Tetragonal Pd4Pt4In from first principles

Pd4Pt4In was built from Pt8In (I4/mmm) by replacing 50% of the Pt by Pd in an ordered pattern.

Method
Our DFT code relaxed the cell in r2SCAN, with our DFT code's soft PAW datasets, plane waves to 500 eV, Gaussian smearing of 0.1 eV. A copy was also relaxed with the hybrid HSE06 (our DFT code) and PBEsol (our DFT code).

Computing times, on virtual CPUs of a shared AMD EPYC server
Method | k-points | One run
r2SCAN (our DFT code) | 9×9×9 | 84 s on 1 CPU
PBEsol (our DFT code) | 9×9×9 | 52 s on 1 CPU
LAK (VASP) | 9×9×9 | not given
HSE06 (our DFT code) | 9×9×9 | 51 s on 16 CPUs
HISS (our DFT code) | 9×9×9 | 48 s on 16 CPUs
One run is the wall time to compute the 9-atom cell from scratch, at fixed geometry with those k-points, plus any analysis of its bands, orbitals and charges, which differs between methods.

HSE06 tends to make a metal's bands too wide and its moments too large, so a GGA is often nearer to measurement. The density of states is a broadened average over interpolated bands, and can be 20% or more from the value at the Fermi level itself.

Structure
The crystal is tetragonal (I4/mmm). Its primitive cell in POSCAR format:
Pd4Pt4In
1.0
-4.2322 4.2322 1.9432
4.2322 -4.2322 1.9432
4.2322 4.2322 -1.9432
In Pd Pt
1 4 4
Direct
0 0 0
0.3327 0.3327 0.6655
0.6673 0.6673 0.3345
0.3327 0.6673 0
0.6673 0.3327 0
0 0.3352 0.3352
0 0.6648 0.6648
0.3352 0 0.3352
0.6648 0 0.6648

Stability
At 0 K, PBEsol finds no imaginary vibration at the zone centre. Its r2SCAN energy of mixing from Pt8In and Pd8In in the I4/mmm structure is −31 meV/atom.

Properties
Property | Method and value
Formation energy (eV/atom) | r2SCAN gives −0.248, HSE06 gives −0.305, PBEsol gives −0.222
Volume per atom (Å³) | r2SCAN gives 15.47, HSE06 gives 15.39, PBEsol gives 15.16
Bulk modulus (GPa) | r2SCAN gives 210, PBEsol gives 225
Density of states within 0.4 eV of E_F (states/eV per atom) | r2SCAN gives 0.95, HSE06 gives 0.66, PBEsol gives 1.02

It has no band gap in r2SCAN, and the states at the Fermi level are mainly Pt d and Pd d. It has none in HSE06 or HISS either.